Tetragonal TaIrGa5 from first principles

TaIrGa5 was derived from ZrIrGa5 (P4/mmm) by replacing Zr by Ta.

Structure relaxed by r2SCAN in a DFT program. Relaxed separately: the hybrid HSE06, PBEsol and the machine-learned potential PET-OMat-S.

Computing times, on virtual CPUs of a shared AMD EPYC server
Method | k-points | One run
r2SCAN | 9×9×6 | 43 s on 1 CPU
PBEsol | 9×9×6 | 32 s on 1 CPU
r2SCAN+SOC | 9×9×6 | 95 s on 1 CPU
HSE06 | 7×7×5 | 44 s on 4 CPUs
PET-OMat-S | n/a | under 1 s on 1 CPU
One run is the wall time to compute the 7-atom cell from scratch, at fixed geometry with those k-points, plus any analysis of its bands, orbitals and charges, which differs between methods.

A machine-learned potential finds that this structure, once disturbed, distorts and gains at least 26 meV per atom. HSE06 tends to make a metal's bands too wide and its moments too large, so a GGA is often nearer to measurement. The density of states is a broadened average over interpolated bands, and can be 20% or more from the value at the Fermi level itself.

The crystal is tetragonal (P4/mmm). Its primitive cell in extended XYZ format, in Å:
7
Lattice="4.2122 0 0 0 4.2122 0 0 0 6.4379" pbc="T T T"
Ga 2.106 2.106 0
Ga 0 2.106 1.835
Ga 0 2.106 4.603
Ga 2.106 0 1.835
Ga 2.106 0 4.603
Ta 0 0 0
Ir 0 0 3.219

At 0 K, PBEsol finds no imaginary vibration at the zone centre, though PET-OMat-S finds it unstable, with imaginary vibration in a supercell of 56 atoms (down to 63i cm⁻¹).

Formation energy (eV/atom): r2SCAN gives −0.207, HSE06 gives −0.260, PBEsol gives −0.207, PET-OMat-S gives −0.189
Volume per atom (Å³): r2SCAN gives 16.32, HSE06 gives 16.37, PBEsol gives 16.19, PET-OMat-S gives 16.88
Bulk modulus (GPa): HSE06 gives 142, PBEsol gives 140, PET-OMat-S gives 125
Density of states at E_F (states/eV per atom): r2SCAN gives 0.38, HSE06 gives 0.31, PBEsol gives 0.42
Shear modulus (GPa): PBEsol gives 36, PET-OMat-S gives 36
Debye temperature from elasticity (K): PBEsol gives 244, PET-OMat-S gives 245
Highest phonon at Γ (cm⁻¹): PBEsol gives 249, PET-OMat-S gives 238

It has no band gap in r2SCAN. It has none in HSE06 either. With 12×12×8 k-points in place of 9×9×6, r2SCAN gives a density of states at E_F of 0.42 states/eV per atom.